Relaxed structures: TiPtSi2

Films of TiPtSi2 were cut with (010) or (100) faces. Each has the bulk's composition, and bare surfaces. Indices refer to the conventional cell of the ordered crystal (Pmn21). The in-plane lattice was held at the bulk's, and all atoms relaxed.

The (010) surface of TiPtSi2 (Pmn21), 11.2 Å film, relaxed in PBEsol (VASP):
16
Lattice="5.0684 0 0 0 4.0214 0 0 0 23.1493" pbc="T T F"
Si 4.792 0 6.699
Ti 2.274 0 7.138
Si 0.839 2.011 7.738
Pt 3.545 2.011 8.201
Pt 0.356 0 9.363
Si 2.953 0 9.707
Si 1.475 2.011 10.373
Ti 4.038 2.011 11.135
Ti 1.504 0 12.014
Si 4.01 0 12.776
Si 0.419 2.011 13.442
Pt 2.891 2.011 13.787
Pt 1.011 0 14.948
Si 3.373 0 15.411
Ti 4.809 2.011 16.012
Si 2.257 2.011 16.451
